Relaxed structures from a DFT study of interstitial N in LiNbO3 (R3c)

They can include metastable forms and reference structures, such as a clean host or a free molecule. Learned potentials proposed many of the starting structures, and made any amorphous part.

A periodic cell (Li16NNb16O48, charge +2, atomic moments summing to 0.8 μB), relaxed in r2SCAN:
81
Lattice="-5.1376 -8.8986 0 -10.2753 0 0 -5.1376 -2.9662 -9.2559" pbc="T T T"
Li -7.819 -7.504 -9.246
Li -10.285 -3.052 -9.162
Nb -15.514 -5.967 -8.551
Nb -17.975 -10.427 -8.53
Nb -12.864 -10.412 -8.529
Nb -10.313 -5.968 -8.542
O -14.735 -4.44 -7.761
O -9.423 -10.569 -7.677
O -12.159 -8.869 -7.682
O -14.416 -7.278 -7.71
O -11.995 -6.137 -7.698
O -9.625 -4.43 -7.674
O -6.729 -2.9 -7.659
O -14.521 -10.614 -7.62
O -17.341 -8.907 -7.625
O -9.286 -7.32 -7.639
O -6.858 -6.099 -7.609
O -11.868 -2.884 -7.629
Li -15.407 -8.912 -6.994
Li -10.311 -8.893 -6.982
Li -7.761 -4.429 -7.017
Li -12.872 -4.488 -6.947
Nb -12.857 -7.431 -6.273
Nb -5.093 -2.911 -6.322
Nb -7.752 -7.41 -6.23
Nb -10.29 -3.006 -6.2
O -13.868 -8.796 -5.437
O -16.313 -7.595 -5.389
O -11.174 -7.643 -5.372
O -6.037 -4.42 -5.417
O -13.74 -3.205 -5.4
O -16.092 -10.39 -5.292
O -10.963 -10.383 -5.334
O -8.687 -8.836 -5.332
O -13.512 -5.909 -5.345
O -11.259 -4.377 -5.326
O -8.597 -3.251 -5.32
O -8.416 -5.933 -5.249
Li -12.906 -10.406 -4.742
Li -15.329 -5.982 -4.623
Li -10.329 -5.974 -4.61
Li -12.83 -1.545 -4.623
Nb -7.409 -4.458 -4.076
Nb -10.2 -8.866 -3.972
Nb -15.42 -8.804 -3.994
Nb -12.869 -4.475 -3.934
O -14.687 -7.33 -3.07
O -6.653 -5.88 -3.069
O -12.328 -2.882 -3.09
O -6.958 -2.912 -3.113
O -9.175 -1.233 -3.138
O -6.737 -9.155 -3.003
O -11.925 -9.006 -3.011
O -9.589 -7.347 -3.046
O -11.749 -5.76 -3.009
O -4.24 -4.674 -3.032
O -4.199 -1.348 -2.992
O -9.068 -4.628 -2.737
Li -10.674 -2.235 -2.695
Li -12.858 -7.317 -2.369
Li -7.7 -7.415 -2.278
Li -5.128 -3.03 -2.278
N -9.519 -3.536 -2.122
Nb -7.611 -1.336 -1.773
Nb -5.15 -5.994 -1.586
Nb -2.677 -1.509 -1.577
Nb -10.356 -6.048 -1.494
O -8.724 -3.133 -1.06
O -11.202 -1.774 -0.784
O -13.567 -8.963 -0.677
O -8.434 -8.877 -0.69
O -11.29 -7.457 -0.701
O -6.149 -7.354 -0.729
O -13.722 -6.208 -0.738
O -8.64 -6.198 -0.673
O -5.816 -4.453 -0.714
O -3.599 -2.905 -0.707
O -6.081 -1.741 -0.731
O -11.066 -4.617 -0.502
Li -10.319 -0.096 -0.064
Li -7.691 -4.564 0

A periodic cell (Li16NNb16O48, charge +5), relaxed in HSE06:
81
Lattice="-5.1376 -8.8986 0 -10.2753 0 0 -5.1376 -2.9662 -9.2559" pbc="T T T"
Nb -7.707 -4.447 -9.121
Nb -17.979 -10.382 -8.632
Nb -12.919 -10.289 -8.553
Nb -10.322 -6.046 -8.557
Nb -15.293 -5.911 -8.558
O -6.859 -5.932 -7.753
O -9.408 -4.449 -7.754
O -6.86 -2.978 -7.752
O -9.315 -10.676 -7.678
O -17.425 -8.857 -7.668
O -11.799 -2.737 -7.669
O -14.467 -10.546 -7.61
O -12.136 -8.845 -7.582
O -14.436 -7.314 -7.579
O -9.333 -7.256 -7.602
O -11.963 -6.09 -7.58
O -14.74 -4.458 -7.6
Li -10.177 -9.003 -7.09
Li -15.542 -8.934 -7.087
Li -12.806 -4.32 -7.083
Li -7.709 -4.45 -6.49
Nb -12.844 -7.416 -6.425
Nb -7.72 -7.373 -6.233
Nb -10.239 -2.979 -6.231
Nb -5.166 -2.993 -6.228
Li -17.98 -10.378 -5.846
O -16.033 -10.343 -5.381
O -10.871 -10.338 -5.39
O -8.722 -8.72 -5.386
O -16.37 -7.677 -5.377
O -11.309 -4.241 -5.38
O -13.785 -3.188 -5.376
O -13.742 -8.759 -5.289
O -11.239 -7.522 -5.281
O -13.56 -5.969 -5.287
O -8.325 -5.89 -5.297
O -6.16 -4.269 -5.3
O -8.647 -3.203 -5.291
Li -5.292 -5.999 -4.633
Li -10.255 -5.761 -4.627
Li -7.573 -1.578 -4.628
Nb -15.18 -8.938 -4.109
Nb -10.349 -8.675 -4.109
Nb -12.999 -4.633 -4.106
Nb -7.703 -4.447 -3.818
N -2.567 -1.485 -3.15
O -7.044 -9.333 -3.143
O -12.263 -2.582 -3.14
O -3.808 -1.437 -3.141
O -11.79 -9.21 -3.047
O -14.905 -7.433 -3.043
O -9.642 -7.386 -3.02
O -6.73 -5.784 -2.967
O -11.834 -5.621 -3.038
O -4.201 -4.654 -3.02
O -9.35 -4.642 -2.972
O -7.043 -2.943 -2.962
O -9.277 -1.305 -3.023
Li -7.795 -7.497 -2.251
Li -12.842 -7.415 -2.319
Li -5.019 -3.003 -2.254
Li -10.288 -2.851 -2.258
Nb -5.175 -5.998 -1.609
Nb -10.315 -5.87 -1.607
Nb -7.636 -1.476 -1.609
O -13.449 -8.855 -0.77
O -11.303 -7.22 -0.77
O -13.797 -6.179 -0.759
O -6.158 -7.25 -0.675
O -8.653 -6.151 -0.671
O -10.91 -4.401 -0.666
O -5.763 -4.414 -0.677
O -8.714 -2.789 -0.684
O -6.065 -1.706 -0.664
O -8.387 -8.827 -0.616
O -3.577 -2.85 -0.612
O -11.157 -1.67 -0.61
Li -7.708 -4.449 -0.377
Li -10.358 -8.851 -0.093
Li -15.332 -8.845 -0.098
Li -12.844 -4.543 -0.101

A periodic cell (Li16NNb16O48, charge +4, net moment 1 μB), relaxed in HSE06:
81
Lattice="-5.1376 -8.8986 0 -10.2753 0 0 -5.1376 -2.9662 -9.2559" pbc="T T T"
Nb -7.71 -4.444 -9.191
Nb -17.979 -10.381 -8.622
Nb -12.901 -10.28 -8.543
Nb -10.338 -6.036 -8.544
Nb -15.293 -5.932 -8.545
O -6.867 -5.934 -7.775
O -9.405 -4.445 -7.776
O -6.852 -2.985 -7.775
O -9.328 -10.658 -7.696
O -17.403 -8.853 -7.685
O -11.807 -2.755 -7.687
O -14.471 -10.554 -7.633
O -12.165 -8.845 -7.58
O -14.423 -7.291 -7.575
O -9.325 -7.259 -7.625
O -11.951 -6.116 -7.579
O -14.743 -4.448 -7.623
Li -10.204 -8.978 -7.041
Li -15.509 -8.928 -7.042
Li -12.815 -4.352 -7.037
Li -7.707 -4.452 -6.531
Nb -12.845 -7.412 -6.284
Nb -7.721 -7.366 -6.252
Nb -10.229 -2.98 -6.252
Nb -5.173 -2.999 -6.25
Li -17.979 -10.38 -5.714
O -10.89 -10.353 -5.41
O -16.017 -10.343 -5.424
O -8.727 -8.707 -5.426
O -16.374 -7.651 -5.394
O -11.284 -4.249 -5.402
O -13.793 -3.201 -5.419
O -13.804 -8.74 -5.28
O -11.225 -7.588 -5.273
O -13.508 -5.922 -5.28
O -8.335 -5.883 -5.315
O -6.161 -4.28 -5.317
O -8.636 -3.198 -5.309
Li -5.245 -5.98 -4.641
Li -10.264 -5.81 -4.637
Li -7.608 -1.548 -4.639
Nb -15.287 -8.955 -4.046
Nb -10.28 -8.761 -4.043
Nb -12.956 -4.524 -4.04
Nb -7.704 -4.448 -3.829
O -6.994 -9.307 -3.203
O -12.264 -2.643 -3.2
O -3.859 -1.41 -3.202
O -11.783 -9.219 -3.044
O -14.917 -7.436 -3.041
O -9.631 -7.39 -3.025
O -6.725 -5.781 -2.984
O -11.828 -5.607 -3.036
O -9.35 -4.648 -2.988
O -4.203 -4.647 -3.029
O -7.048 -2.94 -2.978
N -2.568 -1.485 -2.996
O -9.289 -1.314 -3.027
Li -7.75 -7.561 -2.265
Li -12.84 -7.416 -2.338
Li -10.372 -2.852 -2.267
Li -4.991 -2.937 -2.264
Nb -5.185 -5.976 -1.604
Nb -10.29 -5.87 -1.602
Nb -7.651 -1.498 -1.602
O -13.445 -8.862 -0.779
O -11.299 -7.212 -0.78
O -13.804 -6.176 -0.768
O -6.16 -7.248 -0.683
O -8.646 -6.135 -0.666
O -10.907 -4.399 -0.674
O -5.779 -4.416 -0.675
O -8.704 -2.802 -0.677
O -6.068 -1.708 -0.671
O -8.399 -8.815 -0.637
O -3.583 -2.865 -0.631
O -11.143 -1.67 -0.629
Li -7.706 -4.449 -0.198
Li -15.329 -8.852 -0.097
Li -10.355 -8.846 -0.099
Li -12.849 -4.541 -0.097

A periodic cell (Li16NNb16O48, charge +3), relaxed in HSE06:
81
Lattice="-5.1376 -8.8986 0 -10.2753 0 0 -5.1376 -2.9662 -9.2559" pbc="T T T"
Li -7.797 -7.438 -9.246
Li -10.266 -2.99 -9.213
Nb -13.041 -10.092 -8.773
Nb -15.456 -6.084 -8.618
Nb -17.977 -10.412 -8.515
Nb -10.228 -5.904 -8.549
O -14.462 -10.564 -7.674
O -12.193 -8.801 -7.701
O -14.416 -7.257 -7.665
O -9.218 -7.227 -7.678
O -11.859 -6.184 -7.667
O -14.607 -4.509 -7.711
O -9.355 -10.701 -7.626
O -17.368 -8.886 -7.633
O -6.739 -6.143 -7.626
O -9.621 -4.397 -7.638
O -11.813 -2.804 -7.649
O -6.741 -2.532 -7.157
Li -10.202 -8.83 -7.148
Li -12.543 -4.563 -6.99
Li -15.431 -8.9 -6.872
Li -7.803 -4.602 -6.832
Nb -4.773 -3.353 -6.361
N -12.046 -10.621 -6.205
Nb -7.725 -7.454 -6.213
Nb -12.834 -7.399 -6.207
Nb -10.258 -2.944 -6.208
O -11.018 -10.526 -5.507
O -8.794 -8.755 -5.359
O -13.441 -5.844 -5.374
O -6.009 -4.294 -5.366
O -16.019 -10.337 -5.326
O -13.885 -8.651 -5.309
O -16.383 -7.652 -5.313
O -11.212 -7.683 -5.309
O -8.308 -5.904 -5.341
O -11.244 -4.276 -5.336
O -8.636 -3.227 -5.307
O -13.627 -3.119 -5.26
Li -10.239 -5.89 -4.787
Li -7.683 -10.306 -4.584
Li -15.388 -5.979 -4.58
Li -7.967 -1.426 -4.43
Nb -15.429 -8.87 -3.896
Nb -7.7 -4.45 -3.88
Nb -12.804 -4.406 -3.876
Nb -10.227 -8.805 -3.836
O -11.895 -9.137 -3.065
O -6.798 -9.126 -3.018
O -14.805 -7.366 -2.994
O -11.822 -5.831 -3.03
O -6.676 -5.753 -3.016
O -9.332 -4.668 -3.03
O -4.139 -4.677 -3.01
O -7.061 -2.914 -3.04
O -9.277 -1.277 -3.013
O -4.139 -1.296 -3.048
O -9.563 -7.363 -2.939
O -12.164 -2.948 -2.95
Li -7.618 -7.411 -2.472
Li -10.199 -2.923 -2.391
Li -12.917 -7.49 -2.338
Li -5.101 -2.957 -2.335
Nb -10.422 -5.92 -1.688
Nb -5.136 -5.915 -1.569
Nb -7.672 -1.496 -1.587
Nb -2.542 -1.443 -1.553
O -8.727 -2.789 -0.753
O -13.422 -8.836 -0.741
O -11.24 -7.22 -0.685
O -6.156 -7.234 -0.655
O -13.795 -6.174 -0.667
O -8.663 -5.975 -0.726
O -10.975 -4.392 -0.731
O -5.744 -4.387 -0.723
O -3.562 -2.764 -0.72
O -6.059 -1.692 -0.689
O -8.304 -8.809 -0.646
O -11.215 -1.63 -0.634
Li -15.325 -8.854 -0.309
Li -7.625 -4.267 -0.011

A periodic cell (Li16NNb16O48, charge +2, net moment 1 μB), relaxed in HSE06:
81
Lattice="-5.1376 -8.8986 0 -10.2753 0 0 -5.1376 -2.9662 -9.2559" pbc="T T T"
Li -7.701 -7.388 -9.251
Nb -13.045 -10.19 -8.685
Nb -18.08 -10.334 -8.593
Nb -10.282 -5.983 -8.563
Nb -15.427 -5.944 -8.545
O -14.618 -10.569 -7.789
O -9.401 -10.647 -7.695
O -11.934 -6.179 -7.69
O -6.796 -6.196 -7.694
O -9.724 -4.408 -7.738
O -11.966 -2.868 -7.666
O -17.372 -8.91 -7.642
O -12.243 -8.88 -7.639
O -14.416 -7.207 -7.648
O -9.28 -7.248 -7.633
O -14.877 -4.365 -7.646
O -7.089 -2.809 -7.21
Li -7.888 -4.689 -7.043
Li -12.945 -4.573 -7.034
Li -15.416 -8.868 -6.926
Li -10.294 -8.936 -6.924
Nb -10.547 -2.981 -6.401
Nb -12.803 -7.406 -6.214
Nb -7.677 -7.444 -6.218
Nb -5.042 -3.009 -6.136
N -7.732 -2.352 -6.106
O -8.563 -3.301 -5.628
O -16.003 -10.37 -5.378
O -13.436 -5.854 -5.36
O -8.285 -5.887 -5.359
O -10.693 -10.316 -5.311
O -13.852 -8.653 -5.315
O -8.65 -8.712 -5.289
O -16.321 -7.646 -5.348
O -11.187 -7.639 -5.329
O -11.208 -4.296 -5.323
O -13.679 -3.181 -5.317
O -6.028 -4.288 -5.218
Li -15.335 -5.99 -4.652
Li -10.214 -5.938 -4.69
Li -17.936 -10.361 -4.566
Li -12.696 -10.113 -4.526
Nb -15.391 -8.909 -3.916
Nb -10.203 -8.895 -3.881
Nb -12.859 -4.45 -3.886
Nb -7.652 -4.525 -3.874
O -9.329 -4.654 -3.09
O -7.094 -2.938 -3.074
O -9.24 -1.316 -3.059
O -6.754 -9.158 -3.048
O -11.87 -9.117 -3.044
O -14.8 -7.385 -2.997
O -9.589 -7.358 -3.003
O -11.838 -5.809 -3.025
O -6.719 -5.821 -2.959
O -4.176 -4.693 -3.002
O -12.191 -2.956 -3.002
O -4.1 -1.31 -2.977
Li -12.861 -7.489 -2.373
Li -7.703 -7.505 -2.406
Li -10.238 -2.967 -2.369
Li -5.136 -2.972 -2.324
Nb -10.388 -5.928 -1.669
Nb -5.176 -5.988 -1.566
Nb -7.696 -1.506 -1.618
Nb -2.549 -1.504 -1.576
O -13.45 -8.848 -0.76
O -6.068 -1.744 -0.762
O -8.288 -8.845 -0.698
O -11.269 -7.232 -0.713
O -13.779 -6.149 -0.689
O -8.631 -6.068 -0.728
O -10.899 -4.408 -0.739
O -5.779 -4.438 -0.729
O -8.719 -2.772 -0.706
O -3.553 -2.804 -0.698
O -11.19 -1.682 -0.699
O -6.124 -7.282 -0.618
Li -5.118 -0.064 -0.131
Li -10.187 -0.05 -0.1
Li -7.711 -4.344 -0.007

A periodic cell (Li16NNb16O48, charge +1), relaxed in HSE06:
81
Lattice="-5.1376 -8.8986 0 -10.2753 0 0 -5.1376 -2.9662 -9.2559" pbc="T T T"
Li -10.283 -2.975 -9.246
Nb -17.934 -10.389 -8.564
Nb -15.412 -6.048 -8.575
Nb -12.838 -10.534 -8.47
Nb -10.292 -5.916 -8.541
O -6.663 -3.003 -7.792
O -9.317 -10.696 -7.749
O -14.525 -10.589 -7.677
O -14.359 -7.304 -7.695
O -9.243 -7.219 -7.694
O -11.84 -2.819 -7.668
O -17.378 -8.882 -7.619
O -11.861 -8.893 -7.635
O -11.914 -6.19 -7.639
O -6.73 -6.179 -7.624
O -14.696 -4.493 -7.636
O -9.669 -4.412 -7.643
Li -9.927 -8.958 -7.085
Li -12.746 -4.526 -6.951
Li -15.437 -8.908 -6.894
Li -7.754 -4.496 -6.946
N -12.221 -9.692 -6.513
Nb -5.06 -3.169 -6.398
Nb -12.82 -7.448 -6.177
Nb -7.74 -7.384 -6.209
Nb -10.316 -2.941 -6.211
O -11.098 -10.206 -5.837
O -8.797 -8.737 -5.388
O -8.387 -5.859 -5.357
O -6.165 -4.248 -5.362
O -16.089 -10.328 -5.334
O -14.087 -8.542 -5.256
O -13.457 -5.904 -5.333
O -11.33 -4.253 -5.339
O -8.689 -3.16 -5.321
O -13.856 -3.133 -5.311
O -16.468 -7.588 -5.245
O -11.222 -7.536 -5.246
Li -7.749 -10.368 -4.637
Li -13.082 -10.303 -4.597
Li -5.137 -5.942 -4.58
Li -10.302 -5.837 -4.646
Nb -15.469 -8.866 -3.861
Nb -10.25 -8.817 -3.896
Nb -12.852 -4.474 -3.877
Nb -7.717 -4.436 -3.909
O -11.927 -9.151 -3.123
O -4.197 -1.316 -3.086
O -6.864 -9.11 -2.998
O -9.605 -7.395 -2.951
O -11.847 -5.75 -3
O -6.729 -5.735 -3.021
O -9.354 -4.687 -3.008
O -4.225 -4.682 -3.028
O -12.234 -2.93 -3.011
O -7.081 -2.922 -3.04
O -9.31 -1.306 -3.034
O -14.838 -7.374 -2.946
Li -10.282 -2.955 -2.362
Li -12.861 -7.418 -2.333
Li -7.663 -7.409 -2.253
Li -5.138 -2.97 -2.346
Nb -10.226 -5.938 -1.561
Nb -5.159 -5.923 -1.558
Nb -7.706 -1.478 -1.623
Nb -2.565 -1.499 -1.597
O -13.462 -8.843 -0.781
O -11.277 -7.25 -0.73
O -6.182 -7.23 -0.695
O -13.805 -6.126 -0.679
O -10.923 -4.42 -0.683
O -5.816 -4.395 -0.706
O -8.731 -2.786 -0.736
O -3.614 -2.786 -0.739
O -11.234 -1.731 -0.706
O -6.096 -1.688 -0.706
O -8.347 -8.877 -0.649
O -8.647 -6.135 -0.633
Li -15.4 -8.878 -0.134
Li -7.716 -4.384 -0.084
Li -2.632 -4.443 -0.007

A periodic cell (Li16NNb16O48, net moment 1 μB), relaxed in HSE06:
81
Lattice="-5.1376 -8.8986 0 -10.2753 0 0 -5.1376 -2.9662 -9.2559" pbc="T T T"
Li -15.457 -11.794 -9.227
Nb -18.004 -10.329 -8.551
Nb -12.827 -10.339 -8.541
Nb -15.417 -5.906 -8.523
Nb -10.293 -5.918 -8.523
O -9.352 -10.57 -7.652
O -17.364 -8.824 -7.655
O -14.453 -7.238 -7.657
O -11.955 -6.149 -7.687
O -6.783 -6.127 -7.652
O -9.637 -4.389 -7.672
O -6.71 -2.757 -7.652
O -11.847 -2.75 -7.708
O -14.47 -10.588 -7.644
O -12.208 -8.823 -7.631
O -9.308 -7.226 -7.634
O -14.775 -4.393 -7.644
Li -12.805 -4.423 -7.089
Li -15.433 -8.921 -6.947
Li -10.272 -8.881 -6.928
Li -7.712 -4.426 -6.938
Nb -10.289 -2.966 -6.262
Nb -12.866 -7.435 -6.241
Nb -7.715 -7.388 -6.225
Nb -5.133 -2.936 -6.215
O -11.319 -4.388 -5.562
O -16.08 -10.335 -5.406
O -13.875 -8.73 -5.351
O -13.574 -5.914 -5.359
O -8.343 -5.865 -5.361
O -6.153 -4.247 -5.35
O -10.915 -10.322 -5.333
O -8.747 -8.69 -5.337
O -16.387 -7.626 -5.309
O -11.258 -7.593 -5.328
O -8.689 -3.174 -5.323
O -13.777 -3.13 -5.322
Li -7.741 -10.285 -4.706
Li -10.24 -5.93 -4.684
Li -12.859 -10.369 -4.635
Li -5.182 -5.924 -4.615
Nb -12.807 -4.57 -4.068
Nb -15.432 -8.933 -3.905
Nb -10.287 -8.863 -3.889
Nb -7.7 -4.426 -3.912
O -11.484 -3.141 -3.448
O -11.861 -5.784 -3.06
O -4.27 -4.79 -3.076
O -6.808 -9.21 -3.025
O -11.942 -9.081 -3.025
O -14.827 -7.453 -2.992
O -9.646 -7.344 -3.021
O -6.739 -5.767 -3.043
O -9.321 -4.684 -3.025
O -7.068 -2.92 -3.017
O -9.259 -1.313 -3.037
O -4.202 -1.249 -2.961
N -12.588 -3 -2.801
Li -5.078 -3.007 -2.384
Li -12.872 -7.405 -2.312
Li -7.685 -7.383 -2.327
Li -10.019 -2.983 -2.212
Nb -10.269 -5.897 -1.587
Nb -5.13 -5.865 -1.645
Nb -7.69 -1.427 -1.593
Nb -2.626 -1.361 -1.469
O -10.922 -4.349 -0.752
O -13.497 -8.824 -0.718
O -8.447 -8.713 -0.698
O -11.298 -7.194 -0.722
O -6.192 -7.2 -0.732
O -13.795 -6.121 -0.716
O -8.674 -6.054 -0.664
O -5.772 -4.368 -0.73
O -8.727 -2.748 -0.716
O -11.257 -1.623 -0.662
O -6.101 -1.646 -0.677
O -3.607 -2.725 -0.644
Li -5.145 -8.823 -0.02
Li -7.697 -4.383 -0.03
Li -2.576 -4.395 -0.049

A periodic cell (Li16NNb16O48, charge -1), relaxed in HSE06:
81
Lattice="-5.1376 -8.8986 0 -10.2753 0 0 -5.1376 -2.9662 -9.2559" pbc="T T T"
Li -7.708 -7.393 -9.239
Nb -12.886 -10.376 -8.606
Nb -15.445 -5.884 -8.561
Nb -17.995 -10.372 -8.539
Nb -10.294 -5.921 -8.538
O -14.498 -10.596 -7.687
O -12.25 -8.846 -7.689
O -14.409 -7.193 -7.651
O -11.919 -6.1 -7.669
O -14.8 -4.39 -7.681
O -9.646 -4.392 -7.659
O -6.726 -2.777 -7.667
O -9.355 -10.561 -7.649
O -17.365 -8.868 -7.622
O -9.294 -7.227 -7.648
O -6.795 -6.159 -7.645
O -11.893 -2.764 -7.597
Li -15.402 -8.874 -6.961
Li -10.328 -8.872 -6.956
Li -7.713 -4.449 -6.984
Li -12.915 -4.424 -6.937
Nb -5.219 -2.948 -6.259
Nb -12.867 -7.393 -6.24
Nb -7.728 -7.393 -6.208
Nb -10.249 -2.952 -6.232
O -13.851 -3.246 -5.47
O -15.992 -10.288 -5.386
O -11.219 -7.607 -5.388
O -6.175 -4.293 -5.36
O -10.933 -10.335 -5.325
O -13.846 -8.686 -5.349
O -8.714 -8.742 -5.338
O -16.37 -7.598 -5.325
O -13.453 -5.859 -5.32
O -8.373 -5.887 -5.336
O -11.264 -4.22 -5.313
O -8.634 -3.155 -5.331
Li -17.956 -10.443 -5.218
Li -12.871 -10.33 -4.618
Li -15.388 -5.912 -4.63
Li -10.316 -5.926 -4.599
Nb -15.442 -8.859 -3.886
Nb -10.302 -8.872 -3.903
Nb -12.864 -4.395 -3.918
Nb -7.687 -4.442 -3.902
N -12.636 -2.499 -3.451
O -9.64 -7.346 -3.067
O -11.989 -9.073 -3.049
O -14.748 -7.332 -3.039
O -11.816 -5.811 -3.015
O -6.691 -5.748 -3.021
O -9.303 -4.671 -3.013
O -4.201 -4.646 -3.021
O -7.075 -2.916 -3.019
O -9.284 -1.29 -3.034
O -6.716 -8.972 -2.933
O -4.338 -1.186 -2.843
O -11.774 -3.255 -2.618
Li -12.856 -7.378 -2.388
Li -7.76 -7.397 -2.289
Li -9.959 -2.979 -2.299
Li -5.157 -2.958 -2.294
Nb -2.563 -1.551 -1.66
Nb -10.351 -5.947 -1.622
Nb -5.126 -5.921 -1.592
Nb -7.704 -1.42 -1.602
O -8.646 -6.174 -0.751
O -8.306 -8.856 -0.73
O -13.514 -8.839 -0.701
O -11.284 -7.285 -0.701
O -6.102 -7.216 -0.699
O -13.766 -6.11 -0.703
O -5.775 -4.386 -0.721
O -8.719 -2.769 -0.749
O -3.592 -2.794 -0.722
O -6.097 -1.663 -0.696
O -10.885 -4.484 -0.623
O -11.219 -1.672 -0.632
Li -10.209 -8.906 -0.076
Li -7.755 -4.461 -0.023
Li -0.05 -0.007 -0.012

A periodic cell (Li16NNb16O48, charge -2, net moment 1 μB), relaxed in HSE06:
81
Lattice="-5.1376 -8.8986 0 -10.2753 0 0 -5.1376 -2.9662 -9.2559" pbc="T T T"
Nb -12.794 -10.357 -8.64
Nb -15.435 -5.924 -8.562
Nb -10.307 -5.923 -8.551
Nb -18.032 -10.358 -8.541
O -14.481 -10.608 -7.73
O -12.229 -8.822 -7.694
O -14.45 -7.247 -7.667
O -9.306 -7.243 -7.677
O -6.8 -6.159 -7.686
O -11.942 -6.116 -7.658
O -9.652 -4.425 -7.657
O -11.841 -2.825 -7.681
O -6.693 -2.768 -7.705
O -17.357 -8.867 -7.644
O -14.802 -4.466 -7.627
O -9.333 -10.689 -7.507
Li -15.401 -8.946 -7.011
Li -10.29 -8.925 -7.025
Li -7.71 -4.398 -6.986
Li -12.841 -4.413 -6.869
Nb -12.855 -7.422 -6.257
Nb -10.315 -2.947 -6.267
Nb -7.741 -7.41 -6.248
Nb -5.155 -2.964 -6.205
O -16.049 -10.292 -5.375
O -13.859 -8.72 -5.365
O -8.726 -8.743 -5.371
O -11.221 -7.658 -5.381
O -16.376 -7.591 -5.351
O -8.413 -5.921 -5.362
O -6.245 -4.329 -5.446
O -11.309 -4.208 -5.362
O -8.669 -3.173 -5.369
O -10.962 -10.378 -5.309
O -13.468 -5.91 -5.34
O -13.803 -3.221 -5.336
Li -15.43 -5.914 -4.841
Li -10.362 -5.86 -4.682
Li -12.832 -1.551 -4.654
Li -7.749 -1.5 -4.648
Nb -15.436 -8.872 -3.934
Nb -10.285 -8.88 -3.92
Nb -7.723 -4.446 -3.946
Nb -12.973 -4.486 -3.805
N -4.63 -4.48 -3.354
O -11.694 -5.851 -3.223
O -6.782 -9.075 -3.057
O -9.36 -4.634 -3.062
O -12.247 -2.87 -3.083
O -7.139 -2.91 -3.062
O -11.926 -9.103 -3.03
O -14.753 -7.373 -3.037
O -9.609 -7.418 -3.024
O -6.803 -5.779 -3.028
O -9.309 -1.293 -3.045
O -4.163 -1.297 -3.04
Li -12.796 -7.388 -2.382
Li -10.318 -2.962 -2.405
Li -7.689 -7.396 -2.28
Li -5.248 -2.862 -2.342
O -13.521 -4.927 -1.951
Nb -5.059 -5.767 -1.772
Nb -10.347 -5.899 -1.67
Nb -7.748 -1.485 -1.602
Nb -2.585 -1.479 -1.626
O -8.37 -8.841 -0.774
O -11.399 -7.196 -0.771
O -6.272 -7.176 -0.78
O -10.948 -4.387 -0.772
O -13.526 -8.943 -0.67
O -8.743 -6.118 -0.736
O -5.782 -4.36 -0.734
O -8.731 -2.826 -0.737
O -3.594 -2.688 -0.666
O -11.223 -1.673 -0.731
O -6.101 -1.684 -0.738
O -14.092 -6.442 -0.394
Li -2.644 -4.461 -0.154
Li -5.19 -8.75 -0.073
Li -7.721 -4.48 -0.072
Li -10.286 -8.832 -0.002

A periodic cell (Li16NNb16O48, charge -3), relaxed in HSE06:
81
Lattice="-5.1376 -8.8986 0 -10.2753 0 0 -5.1376 -2.9662 -9.2559" pbc="T T T"
Li -15.414 -11.775 -9.25
Nb -17.866 -10.314 -8.663
Nb -12.829 -10.329 -8.653
Nb -15.434 -5.933 -8.572
Nb -10.309 -5.905 -8.528
O -14.47 -10.61 -7.69
O -12.229 -8.801 -7.678
O -6.779 -6.152 -7.66
O -11.845 -2.793 -7.66
O -6.699 -2.755 -7.746
O -9.334 -10.665 -7.559
O -17.34 -8.844 -7.632
O -14.457 -7.236 -7.63
O -9.302 -7.223 -7.627
O -11.934 -6.105 -7.63
O -14.775 -4.472 -7.646
O -9.643 -4.416 -7.63
Li -10.26 -8.888 -7.074
Li -15.403 -8.958 -6.961
Li -7.697 -4.359 -7.014
Li -12.797 -4.372 -6.838
Nb -5.123 -2.839 -6.342
Nb -12.829 -7.428 -6.24
Nb -7.729 -7.413 -6.221
Nb -10.258 -2.962 -6.205
O -6.28 -4.306 -5.678
O -11.209 -7.624 -5.359
O -11.317 -4.191 -5.35
O -16.031 -10.284 -5.344
O -10.986 -10.344 -5.337
O -13.836 -8.713 -5.337
O -8.714 -8.744 -5.343
O -16.336 -7.586 -5.339
Li -15.354 -5.854 -5.295
O -13.467 -5.904 -5.326
O -8.282 -5.928 -5.267
O -13.886 -3.228 -5.284
O -8.652 -3.195 -5.316
Li -12.79 -1.595 -4.653
Li -10.324 -5.742 -4.62
Li -7.771 -1.552 -4.598
Nb -7.201 -4.534 -3.982
Nb -15.423 -8.86 -3.911
Nb -10.307 -8.902 -3.91
Nb -13.229 -4.509 -3.75
N -5.063 -4.735 -3.551
O -11.805 -5.788 -3.166
O -12.35 -2.872 -3.093
O -11.951 -9.12 -3.029
O -6.783 -9.092 -3.049
O -14.723 -7.43 -2.954
O -9.669 -7.429 -3.008
O -9.318 -4.685 -3.024
O -7.106 -2.925 -3.045
O -9.308 -1.324 -3.044
O -4.217 -1.319 -3.01
O -6.977 -5.956 -2.796
Li -10.311 -2.986 -2.6
Li -12.762 -7.386 -2.324
Li -5.245 -2.952 -2.316
Li -7.787 -7.52 -2.242
O -13.682 -4.745 -1.953
Nb -5.141 -5.782 -1.793
Nb -10.248 -5.742 -1.81
Nb -7.754 -1.504 -1.59
Nb -2.568 -1.498 -1.623
O -8.373 -8.834 -0.787
O -11.381 -7.226 -0.763
O -10.976 -4.364 -0.769
O -13.528 -8.971 -0.665
O -6.248 -7.183 -0.717
O -8.777 -6.125 -0.673
O -5.784 -4.349 -0.705
O -8.709 -2.856 -0.719
O -11.218 -1.659 -0.729
O -6.099 -1.686 -0.71
O -3.577 -2.66 -0.604
O -14.012 -6.428 -0.461
Li -12.934 -4.496 -0.219
Li -5.168 -8.699 -0.071
Li -7.715 -4.484 -0.064
